Relaxed structures: Ag2CuIn

In Ag2CuIn, every Ag atom was replaced by Pd, Sn or Au. Each began in the structure of Ag2CuIn, and the atoms and the lattice relaxed within its symmetry.

Ag2CuIn (P-6m2), relaxed in r2SCAN:
{"group": "P-6m2", "cell": {"a": 2.971, "c": 9.156}, "sites": [["Ag", "2h", "1/3", "2/3", 0.2256], ["Cu", "1e", "2/3", "1/3", 0], ["In", "1f", "2/3", "1/3", 0.5]]}

Ag2CuIn (P-6m2), relaxed in PBEsol:
{"group": "P-6m2", "cell": {"a": 2.942, "c": 9.048}, "sites": [["Ag", "2h", "1/3", "2/3", 0.2275], ["Cu", "1e", "2/3", "1/3", 0], ["In", "1f", "2/3", "1/3", 0.5]]}

Ag2CuIn (P-6m2), relaxed in r2SCAN+D3(BJ):
{"group": "P-6m2", "cell": {"a": 2.946, "c": 9.087}, "sites": [["Ag", "2h", "1/3", "2/3", 0.2265], ["Cu", "1e", "2/3", "1/3", 0], ["In", "1f", "2/3", "1/3", 0.5]]}

Pd2CuIn (P-6m2), relaxed in r2SCAN:
{"group": "P-6m2", "cell": {"a": 3.016, "c": 8.11}, "sites": [["Cu", "1e", "2/3", "1/3", 0], ["In", "1f", "2/3", "1/3", 0.5], ["Pd", "2h", "1/3", "2/3", 0.2372]]}

Pd2CuIn (P-6m2), relaxed in PBEsol:
{"group": "P-6m2", "cell": {"a": 2.971, "c": 8.148}, "sites": [["Cu", "1e", "2/3", "1/3", 0], ["In", "1f", "2/3", "1/3", 0.5], ["Pd", "2h", "1/3", "2/3", 0.2375]]}

Pd2CuIn (P-6m2), relaxed in r2SCAN+D3(BJ):
{"group": "P-6m2", "cell": {"a": 2.983, "c": 8.108}, "sites": [["Cu", "1e", "2/3", "1/3", 0], ["In", "1f", "2/3", "1/3", 0.5], ["Pd", "2h", "1/3", "2/3", 0.237]]}

Sn2CuIn (P-6m2), unstable to distortion according to a learned potential, relaxed in r2SCAN:
{"group": "P-6m2", "cell": {"a": 3.348, "c": 9.722}, "sites": [["Cu", "1e", "2/3", "1/3", 0], ["In", "1f", "2/3", "1/3", 0.5], ["Sn", "2h", "1/3", "2/3", 0.1977]]}

Sn2CuIn (P-6m2), unstable to distortion according to a learned potential, relaxed in PBEsol:
{"group": "P-6m2", "cell": {"a": 3.316, "c": 9.561}, "sites": [["Cu", "1e", "2/3", "1/3", 0], ["In", "1f", "2/3", "1/3", 0.5], ["Sn", "2h", "1/3", "2/3", 0.2021]]}

Sn2CuIn (P-6m2), unstable to distortion according to a learned potential, relaxed in r2SCAN+D3(BJ):
{"group": "P-6m2", "cell": {"a": 3.298, "c": 9.734}, "sites": [["Cu", "1e", "2/3", "1/3", 0], ["In", "1f", "2/3", "1/3", 0.5], ["Sn", "2h", "1/3", "2/3", 0.2002]]}

Au2CuIn (P-6m2), unstable to distortion according to a learned potential, relaxed in PBEsol:
{"group": "P-6m2", "cell": {"a": 2.963, "c": 8.962}, "sites": [["Au", "2h", "1/3", "2/3", 0.2262], ["Cu", "1e", "2/3", "1/3", 0], ["In", "1f", "2/3", "1/3", 0.5]]}

Au2CuIn (P-6m2), unstable to distortion according to a learned potential, relaxed in r2SCAN+D3(BJ):
{"group": "P-6m2", "cell": {"a": 2.975, "c": 8.941}, "sites": [["Au", "2h", "1/3", "2/3", 0.2256], ["Cu", "1e", "2/3", "1/3", 0], ["In", "1f", "2/3", "1/3", 0.5]]}

Pd2CuIn (P-6m2), held on the lattice of Ag2CuIn, relaxed in r2SCAN:
{"group": "P-6m2", "cell": {"a": 2.971, "c": 9.163}, "sites": [["Cu", "1e", "2/3", "1/3", 0], ["In", "1f", "2/3", "1/3", 0.5], ["Pd", "2h", "1/3", "2/3", 0.2383]]}

Pd2CuIn (P-6m2), held on the lattice of Ag2CuIn, relaxed in PBEsol:
{"group": "P-6m2", "cell": {"a": 2.942, "c": 9.051}, "sites": [["Cu", "1e", "2/3", "1/3", 0], ["In", "1f", "2/3", "1/3", 0.5], ["Pd", "2h", "1/3", "2/3", 0.2384]]}

Pd2CuIn (P-6m2), held on the lattice of Ag2CuIn, relaxed in r2SCAN+D3(BJ):
{"group": "P-6m2", "cell": {"a": 2.946, "c": 9.087}, "sites": [["Cu", "1e", "2/3", "1/3", 0], ["In", "1f", "2/3", "1/3", 0.5], ["Pd", "2h", "1/3", "2/3", 0.2378]]}
